Relaxed structures: PdAl2

In PdAl2, a fraction x of the Al atoms was replaced by Sn. Every composition used one cell of 12 atoms with 8 of these sites, and the atoms and the lattice relaxed.

PdAl2 (Fm-3m), relaxed in vdW-DF3-opt1 (Quantum ESPRESSO):
{"group": "Fm-3m", "cell": {"a": 5.922}, "sites": [["Al", "8c", 0.25, 0.25, 0.25], ["Pd", "4a", 0, 0, 0]]}

PdAl2 (Fm-3m), relaxed in optB88-vdW (Quantum ESPRESSO):
{"group": "Fm-3m", "cell": {"a": 5.963}, "sites": [["Al", "8c", 0.25, 0.25, 0.25], ["Pd", "4a", 0, 0, 0]]}

Pd2Al3Sn (Pn-3m), relaxed in HSE06 (our DFT code):
{"group": "Pn-3m", "origin": 2, "cell": {"a": 6.037}, "sites": [["Al", "6d", 0.25, 0.25, 0.75], ["Pd", "4c", 0, 0, 0.5], ["Sn", "2a", 0.25, 0.25, 0.25]]}

PdAlSn (F-43m), relaxed in vdW-DF3-opt1 (Quantum ESPRESSO):
{"group": "F-43m", "cell": {"a": 6.17}, "sites": [["Al", "4d", 0.25, 0.25, 0.75], ["Pd", "4a", 0, 0, 0], ["Sn", "4c", 0.25, 0.25, 0.25]]}

PdAlSn (F-43m), relaxed in optB88-vdW (Quantum ESPRESSO):
{"group": "F-43m", "cell": {"a": 6.237}, "sites": [["Al", "4d", 0.25, 0.25, 0.75], ["Pd", "4a", 0, 0, 0], ["Sn", "4c", 0.25, 0.25, 0.25]]}

PdAlSn (F-43m), relaxed in HSE06 (our DFT code):
{"group": "F-43m", "cell": {"a": 6.154}, "sites": [["Al", "4d", 0.25, 0.25, 0.75], ["Pd", "4a", 0, 0, 0], ["Sn", "4c", 0.25, 0.25, 0.25]]}

Pd2AlSn3 (Pn-3m), relaxed in HSE06 (our DFT code):
{"group": "Pn-3m", "origin": 2, "cell": {"a": 6.329}, "sites": [["Al", "2a", 0.25, 0.25, 0.25], ["Pd", "4c", 0, 0, 0.5], ["Sn", "6d", 0.25, 0.25, 0.75]]}
